Relaxed structures: AuCu3

One point defect at a time was put into AuCu3: Cu vacancy; N interstitial. The perfect cell has 32 atoms. Its lattice was held, and the atoms relaxed.

A neutral Cu vacancy in AuCu3 (Pm-3m), 32-atom cell, relaxed in PBE (VASP):
{"group": "P4/mmm", "cell": {"a": 7.564, "c": 7.564}, "sites": [["Au", "4j", 0.2441, 0.2441, 0], ["Au", "4k", 0.2503, 0.2503, 0.5], ["Cu", "1b", 0, 0, 0.5], ["Cu", "1c", 0.5, 0.5, 0], ["Cu", "1d", 0.5, 0.5, 0.5], ["Cu", "2e", 0, 0.5, 0.5], ["Cu", "2f", 0, 0.5, 0], ["Cu", "8s", 0, 0.2502, 0.2504], ["Cu", "8t", 0.2506, 0.5, 0.2475]]}

A neutral N interstitial in AuCu3 (Pm-3m), 32-atom cell, relaxed in PBE (VASP):
{"group": "Pm-3m", "cell": {"a": 7.564}, "sites": [["Au", "8g", 0.2526, 0.2526, 0.2526], ["Cu", "6e", 0, 0, 0.2634], ["Cu", "6f", 0.2488, 0.5, 0.5], ["Cu", "12h", 0, 0.2511, 0.5], ["N", "1a", 0, 0, 0]]}
